Crystal record: LaNiPd3In (R3m)

LaNiPd3In was derived from GdNi4Au (F-43m) by replacing Au by In, then replacing 75% of the Ni by Pd in an ordered pattern, then replacing Gd by La.

Structure relaxed by PBEsol in our DFT code. Relaxed separately: the machine-learned potential PET-OMat-S.

Computing times, on virtual CPUs of a shared AMD EPYC server
Method | k-points | One run
PBEsol (our DFT code) | 9×9×9 | 47 s on 1 CPU
r2SCAN (VASP) | 9×9×9 | not given
PET-OMat-S | n/a | under 1 s on 1 CPU
One run is the wall time to compute the 6-atom cell from scratch, at fixed geometry with those k-points, plus any analysis of its bands, orbitals and charges, which differs between methods.

The properties listed below are for a state with no moment on Ni. The density of states is a broadened average over interpolated bands, and can be 20% or more from the value at the Fermi level itself.

The crystal is trigonal (R3m). Its primitive cell in fractional coordinates:
a, b, c = 5.206, 5.382, 5.382 Å; α, β, γ = 60°, 58.87°, 58.87°
Pd 0.3717 0.8737 0.3773
Pd 0.3717 0.3773 0.8737
Pd 0.3717 0.3773 0.3773
Ni 0.8684 0.3772 0.3772
La 0.9987 0.0004 0.0004
In 0.7678 0.7441 0.7441

Property | PBEsol | PET-OMat-S
Formation energy (eV/atom) | −0.590 | −0.596
Volume per atom (Å³) | 17.46 | 18.34
Bulk modulus (GPa) | 134 | 110
Density of states at E_F (states/eV per atom) | 0.47 | n/a
Shear modulus (GPa) | 36 | 31
Debye temperature from elasticity (K) | 246 | 229
Highest phonon at Γ (cm⁻¹) | 267 | 246

It has no band gap in PBEsol, and the states at the Fermi level are mainly Pd d and Ni d. The hybrid HISS in our DFT code has no result, as its electronic state failed the program's own checks. The hybrid HSE06 in our DFT code has no result, as its electronic state failed the program's own checks.

At 0 K, PBEsol finds no imaginary vibration at the zone centre.